SrNb2O6 (C2/m)

The starting structure is a calculated one from the Alexandria database (agm002301867).

We optimised the atoms and lattice with plane-wave r2SCAN in our DFT code, keeping the symmetry. We then ran the hybrid HSE06 (our DFT code) on the result. For comparison we relaxed it with PBEsol (our DFT code).

Computing times, on virtual CPUs of a shared AMD EPYC server
Method | k-points | One run
r2SCAN (our DFT code) | 7×7×4 | 40 s on 1 CPU
r2SCAN (VASP) | 7×7×4 | not given
PBEsol (our DFT code) | 7×7×4 | 22 s on 1 CPU
SCAN (VASP) | 7×7×4 | not given
MGGAC (VASP) | 7×7×4 | not given
HSE06 (our DFT code) | 4×4×2 | 35 s on 1 CPU
DD-PBE0+SOC (our DFT code) | 4×4×2 | 2.2 min on 2 CPUs
HSE06+BSE (VASP) | 6×6×3 | not given
One run is the wall time to compute the 9-atom cell from scratch, at fixed geometry with those k-points, plus any analysis of its bands, orbitals and charges, which differs between methods. One run of DD-PBE0+SOC (our DFT code) leaves out the run for its permittivity. The time of a method with +BSE in its name includes its semilocal bands and screening, but not the run whose gap it borrows.

For the thermal conductivity, force constants were fitted to randomly displaced supercells, with k-meshes of their own, for the phonons' Boltzmann equation with three-phonon, four-phonon and isotope scattering. The crystal is perfect, ordered and at its 0 K volume, and conduction and scattering by electrons are left out. With r2SCAN or PBEsol, half of about 90 measured crystals came within a fifth and nine in ten within a factor of 2, not counting the softest and most anharmonic, for which no value is given. Heat that tunnels between modes is added, by Wigner's formula. A learned potential lacks long-range dipole forces, and is typically 10 to 25% from DFT.

The crystal is monoclinic (C2/m). Its primitive cell in POSCAR format:
SrNb2O6
1.0
4.9944 -1.9343 0.0055
4.9944 1.9343 0.0055
-3.1437 0 6.8529
O Sr Nb
6 1 2
Direct
0.0153 0.0153 0.6775
0.9847 0.9847 0.3225
0.3 0.3 0.4342
0.7 0.7 0.5658
0.3266 0.3266 0.8625
0.6734 0.6734 0.1375
0 0 0
0.1777 0.1777 0.6214
0.8223 0.8223 0.3786

Property | r2SCAN | HSE06 | PBEsol
Band gap (eV) | 4.12 | 5.21 | 3.62
Formation energy (eV/atom) | −3.111 | n/a | −2.918
Volume per atom (Å³) | 14.72 | n/a | 14.54
Mean lattice thermal conductivity at 300 K (W/(m K)) | 6.06 | n/a | 5.47

In r2SCAN the gap is direct; the valence edge is mainly O p; the conduction edge is mainly Nb d. Excitons were added by the Bethe-Salpeter equation (HSE06+BSE, in VASP), on r2SCAN bands moved rigidly to the gap of HSE06. In tests, such excitons' binding energies lay 10 to 90% above those of published calculations. The ions are held still. In a polar crystal their screening weakens the real binding, at times severalfold if it is well under 1 eV. The equation's k-mesh and limited bands can put its refractive index 5% off, or 10% near the absorption edge. HSE06's gap is often 1 to 3 eV too narrow in a wide-gap crystal, and about 1 eV in a thin film, which puts the excitons too low by as much, and an index up to 15% too high. In HSE06+BSE, the lowest direct exciton's binding energy is 1.24 eV, the lowest bright exciton's energy is 4.45 eV and the mean refractive index at 589 nm is 2.05. The binding energy counts from the smallest direct gap, and that exciton is dark or weak.

At 0 K, r2SCAN finds no imaginary vibration at the zone centre.